Relaxed structures: GeO2

Shear strain was applied to GeO2 between [100] and [001]. The strain is the decrease of the right angle between them, in hundredths of a radian. Only the atoms relaxed in the strained cells.

GeO2 (P42/mnm), +2.25% shear strain between [100] and [001], relaxed in PBE (VASP):
{"group": "P2_1/c", "cell": {"a": 2.908, "b": 4.486, "c": 5.291, "beta": 122.04}, "sites": [["Ge", "2a", 0, 0, 0], ["O", "4e", 0.3084, 0.693, 0.307]]}

GeO2 (P42/mnm), +4.5% shear strain between [100] and [001], relaxed in PBE (VASP):
{"group": "P2_1/c", "cell": {"a": 2.909, "b": 4.486, "c": 5.237, "beta": 121.12}, "sites": [["Ge", "2a", 0, 0, 0], ["O", "4e", 0.3085, 0.6919, 0.3057]]}

GeO2 (P42/mnm), +6.75% shear strain between [100] and [001], relaxed in PBE (VASP):
{"group": "P2_1/c", "cell": {"a": 2.91, "b": 4.486, "c": 5.182, "beta": 120.2}, "sites": [["Ge", "2a", 0, 0, 0], ["O", "4e", 0.3084, 0.6905, 0.3041]]}
